Relaxed structures: GaAs

Films of GaAs with (10-10) faces were cut to different thicknesses. Each has the bulk's composition, and bare surfaces. The in-plane lattice was held at the bulk's, and all atoms relaxed.

The (10-10) surface of GaAs (P63mc), 3.4 Å film, relaxed in r2SCAN (VASP):
4
Lattice="3.9934 0 0 0 6.589 0 0 0 14.1417" pbc="T T F"
As 1.997 0.97 6.195
Ga 0 6.45 6.954
Ga 1.997 3.155 7.188
As 0 4.264 7.947

The (10-10) surface of GaAs (P63mc), 6.9 Å film, relaxed in r2SCAN (VASP):
8
Lattice="3.9934 0 0 0 6.589 0 0 0 17.5668" pbc="T T F"
As 1.997 0.804 6.214
Ga 1.997 3.028 7.014
Ga 0 0.176 7.506
As 0 4.241 7.651
As 0 0.946 9.916
Ga 0 3.471 10.061
Ga 1.997 6.323 10.553
As 1.997 4.099 11.353

The (10-10) surface of GaAs (P63mc), 10.3 Å film, relaxed in r2SCAN (VASP):
12
Lattice="3.9934 0 0 0 6.589 0 0 0 20.9919" pbc="T T F"
As 1.997 0.764 6.205
Ga 1.997 2.991 6.973
Ga 0 0.158 7.512
As 0 4.22 7.61
As 0 0.886 9.882
Ga 0 3.356 9.962
Ga 1.997 0.061 11.03
As 1.997 4.18 11.11
As 1.997 0.925 13.382
Ga 1.997 3.453 13.48
Ga 0 6.286 14.019
As 0 4.058 14.786

The (10-10) surface of GaAs (P63mc), 13.7 Å film, relaxed in r2SCAN (VASP):
16
Lattice="3.9934 0 0 0 6.589 0 0 0 24.417" pbc="T T F"
As 1.997 0.746 6.194
Ga 1.997 2.976 6.95
Ga 0 0.149 7.505
As 0 4.207 7.586
As 0 0.864 9.877
Ga 0 3.329 9.929
Ga 1.997 0.052 11.036
As 1.997 4.175 11.068
As 1.997 0.881 13.349
Ga 1.997 3.347 13.381
Ga 0 0.035 14.488
As 0 4.159 14.54
As 0 0.912 16.831
Ga 0 3.443 16.912
Ga 1.997 6.271 17.467
As 1.997 4.041 18.223
